Relaxed structures: HgZnSe2

One point defect at a time was put into HgZnSe2: Se vacancy; Hg-on-Se antisite; O interstitial. The perfect cell has 32 atoms. Its lattice was held, and the atoms relaxed.

HgZnSe2 (P-4m2), relaxed in HSE06:
{"group": "P-4m2", "cell": {"a": 4.179, "c": 5.98}, "sites": [["Hg", "1a", 0, 0, 0], ["Se", "2g", 0, 0.5, 0.2744], ["Zn", "1c", 0.5, 0.5, 0.5]]}

A neutral Se vacancy in HgZnSe2 (P-4m2), 32-atom cell, relaxed in HSE06:
{"group": "Fmm2", "cell": {"a": 16.717, "b": 16.717, "c": 11.959}, "sites": [["Hg", "8d", 0.0816, 0, 0.096], ["Hg", "8d", 0.1309, 0, 0.6201], ["Hg", "16e", 0.1304, 0.2414, 0.1329], ["Se", "4a", 0, 0, 0.4936], ["Se", "8b", 0.25, 0.25, 0.4887], ["Se", "8c", 0, 0.247, 0.4976], ["Se", "8d", 0.2344, 0, 0.9986], ["Se", "16e", 0.1245, 0.1171, 0.2649], ["Se", "16e", 0.1263, 0.1252, 0.7621], ["Zn", "8c", 0, 0.1247, 0.3778], ["Zn", "8c", 0, 0.1544, 0.8517], ["Zn", "16e", 0.2486, 0.1217, 0.3798]]}

A neutral Se vacancy in HgZnSe2 (P-4m2), 32-atom cell, relaxed in PBEsol:
{"group": "Fmm2", "cell": {"a": 16.55, "b": 16.55, "c": 11.872}, "sites": [["Hg", "8d", 0.0819, 0, 0.0912], ["Hg", "8d", 0.1305, 0, 0.6208], ["Hg", "16e", 0.1302, 0.2412, 0.1341], ["Se", "4a", 0, 0, 0.4923], ["Se", "8b", 0.25, 0.25, 0.4879], ["Se", "8c", 0, 0.2459, 0.4978], ["Se", "8d", 0.2344, 0, 0.9979], ["Se", "16e", 0.1244, 0.1149, 0.2644], ["Se", "16e", 0.1266, 0.1252, 0.7637], ["Zn", "8c", 0, 0.1247, 0.3769], ["Zn", "8c", 0, 0.154, 0.8538], ["Zn", "16e", 0.2479, 0.1219, 0.3798]]}

A neutral Se vacancy in HgZnSe2 (P-4m2), 32-atom cell, relaxed in r2SCAN:
{"group": "Fmm2", "cell": {"a": 16.639, "b": 16.639, "c": 11.983}, "sites": [["Hg", "8d", 0.0814, 0, 0.0877], ["Hg", "8d", 0.1305, 0, 0.6215], ["Hg", "16e", 0.1308, 0.2399, 0.1343], ["Se", "4a", 0, 0, 0.4928], ["Se", "8b", 0.25, 0.25, 0.4877], ["Se", "8c", 0, 0.2463, 0.4973], ["Se", "8d", 0.2347, 0, 0.9975], ["Se", "16e", 0.1245, 0.115, 0.2658], ["Se", "16e", 0.1263, 0.1254, 0.7643], ["Zn", "8c", 0, 0.1246, 0.3776], ["Zn", "8c", 0, 0.1551, 0.8527], ["Zn", "16e", 0.2481, 0.122, 0.3797]]}

A neutral Hg-on-Se antisite in HgZnSe2 (P-4m2), 32-atom cell, relaxed in HSE06:
{"group": "Fmm2", "cell": {"a": 16.717, "b": 16.717, "c": 11.959}, "sites": [["Hg", "4a", 0, 0, 0.9022], ["Hg", "8d", 0.0818, 0, 0.1357], ["Hg", "8d", 0.1338, 0, 0.6185], ["Hg", "16e", 0.1318, 0.238, 0.1284], ["Se", "4a", 0, 0, 0.4965], ["Se", "8b", 0.25, 0.25, 0.4864], ["Se", "8c", 0, 0.2475, 0.9973], ["Se", "8d", 0.23, 0, 0.0024], ["Se", "16e", 0.1259, 0.1226, 0.2753], ["Se", "16e", 0.1289, 0.1287, 0.7546], ["Zn", "8c", 0, 0.1268, 0.3861], ["Zn", "8c", 0, 0.1552, 0.8422], ["Zn", "16e", 0.2474, 0.1202, 0.8827]]}

A neutral Hg-on-Se antisite in HgZnSe2 (P-4m2), 32-atom cell, relaxed in PBEsol:
{"group": "Fmm2", "cell": {"a": 16.55, "b": 16.55, "c": 11.872}, "sites": [["Hg", "4a", 0, 0, 0.8975], ["Hg", "8d", 0.0826, 0, 0.1258], ["Hg", "8d", 0.1328, 0, 0.6219], ["Hg", "16e", 0.1317, 0.2369, 0.1295], ["Se", "4a", 0, 0, 0.4967], ["Se", "8b", 0.25, 0.25, 0.4856], ["Se", "8c", 0, 0.2489, 0.9976], ["Se", "8d", 0.2302, 0, 0.0028], ["Se", "16e", 0.1255, 0.1197, 0.2749], ["Se", "16e", 0.1293, 0.1294, 0.7569], ["Zn", "8c", 0, 0.1262, 0.3855], ["Zn", "8c", 0, 0.1547, 0.8452], ["Zn", "16e", 0.2482, 0.12, 0.8831]]}

A neutral Hg-on-Se antisite in HgZnSe2 (P-4m2), 32-atom cell, relaxed in r2SCAN:
{"group": "Fmm2", "cell": {"a": 16.639, "b": 16.639, "c": 11.983}, "sites": [["Hg", "4a", 0, 0, 0.8947], ["Hg", "8d", 0.0816, 0, 0.1269], ["Hg", "8d", 0.1345, 0, 0.6213], ["Hg", "16e", 0.1321, 0.2343, 0.1294], ["Se", "4a", 0, 0, 0.4983], ["Se", "8b", 0.25, 0.25, 0.4858], ["Se", "8c", 0, 0.2473, 0.9967], ["Se", "8d", 0.2294, 0, 0.0013], ["Se", "16e", 0.1256, 0.1198, 0.2775], ["Se", "16e", 0.1294, 0.1303, 0.7557], ["Zn", "8c", 0, 0.1263, 0.3877], ["Zn", "8c", 0, 0.1549, 0.8429], ["Zn", "16e", 0.2474, 0.1205, 0.8828]]}

A neutral O interstitial in HgZnSe2 (P-4m2), 32-atom cell, relaxed in HSE06:
33
Lattice="0 -8.3585 5.9796 8.3585 0 5.9796 -8.3585 0 5.9796" pbc="T T T"
Se 0.062 -2.141 1.583
Se 2.239 -0.078 4.334
Hg 0.087 -4.066 5.901
Hg -4.088 -0.035 5.914
Hg -4.059 -4.123 5.955
Hg 4.299 -0.063 5.968
Se -0.468 -6.278 7.286
Se 4.24 -6.271 7.525
Se -4.118 -2.074 7.59
Se 4.243 -2.12 7.593
Se 0.062 -2.041 7.562
O 0.501 -6.3 8.725
Zn -2.358 -6.272 8.921
Zn -6.218 -2.11 8.919
Zn -2.028 -2.093 8.907
Zn 2.141 -2.076 8.919
Zn 6.333 -2.098 8.91
Zn 2.358 -6.275 9.063
Se -2.039 -8.352 10.234
Se -2.036 -4.195 10.234
Se 6.325 -4.182 10.244
Se -2.043 -0.009 10.241
Se -6.208 -4.194 10.266
Se 2.23 -4.112 10.308
Hg 0.105 -8.308 11.819
Hg 0.102 -4.236 11.829
Hg -4.09 -4.149 11.885
Hg 0.078 -0.126 11.864
Se -0.02 -6.275 13.517
Se 4.025 -6.27 13.491
Zn -2.076 -6.273 14.881
Zn 2.01 -6.274 14.898
Se 2.154 -8.353 16.246

A neutral O interstitial in HgZnSe2 (P-4m2), 32-atom cell, relaxed in PBEsol:
33
Lattice="0 -8.2748 5.9362 8.2748 0 5.9362 -8.2748 0 5.9362" pbc="T T T"
Se 0.062 -2.012 1.583
Zn -1.988 -2.093 2.938
Se 2.289 -0.103 4.347
Hg -4.013 -0.013 5.94
Hg 0.153 -4.009 5.99
Hg 4.305 -0.044 6.046
Se -0.483 -6.256 7.246
Se 4.191 -6.156 7.478
Se -4.098 -2.096 7.522
Se 0.049 -1.928 7.52
Se 4.212 -2.138 7.579
O 0.513 -6.639 8.644
Zn -2.027 -2.098 8.82
Zn 2.106 -2.041 8.848
Zn -2.357 -6.177 8.853
Zn -6.159 -2.072 8.861
Zn 2.332 -6.271 8.997
Se -2.05 -8.253 10.138
Se -2.104 -0.019 10.117
Se 6.341 -4.153 10.199
Se -6.174 -4.148 10.178
Se -1.963 -4.148 10.158
Se 2.127 -4.103 10.165
Hg 0.103 -8.162 11.644
Hg 0.037 -0.086 11.635
Hg -4.043 -4.078 11.733
Hg 4.227 -4.06 11.721
Hg 0.126 -4.113 11.855
Se -0.033 -6.215 13.43
Se 3.963 -6.138 13.395
Zn -2.069 -6.193 14.775
Zn 1.975 -6.218 14.795
Se 2.182 -8.266 16.119

A neutral O interstitial in HgZnSe2 (P-4m2), 32-atom cell, relaxed in r2SCAN:
33
Lattice="0 -8.3195 5.9915 8.3195 0 5.9915 -8.3195 0 5.9915" pbc="T T T"
Se 0.057 -2.02 1.61
Se 2.315 -0.113 4.391
Hg -4.038 -0.014 6.019
Hg 0.179 -4.022 6.067
Hg 4.346 -0.038 6.12
Se -0.481 -6.286 7.315
Se 4.2 -6.184 7.557
Se -4.122 -2.117 7.598
Se 0.045 -1.924 7.589
Se 4.228 -2.154 7.651
O 0.517 -6.663 8.705
Zn -2.368 -6.208 8.932
Zn -6.196 -2.086 8.946
Zn -2.036 -2.11 8.903
Zn 2.106 -2.053 8.928
Zn 6.311 -2.113 8.958
Zn 2.334 -6.315 9.088
Se -2.083 -8.301 10.225
Se -1.967 -4.173 10.248
Se -2.111 -0.021 10.212
Se -6.213 -4.179 10.265
Se 6.386 -4.18 10.29
Se 2.134 -4.126 10.257
Hg 0.101 -8.178 11.71
Hg 0.047 -0.092 11.745
Hg -4.062 -4.095 11.828
Hg 4.259 -4.076 11.811
Hg 0.136 -4.138 11.981
Se 3.984 -6.164 13.525
Se -0.04 -6.258 13.558
Zn 1.983 -6.262 14.927
Zn -2.089 -6.229 14.913
Se 2.195 -8.314 16.266
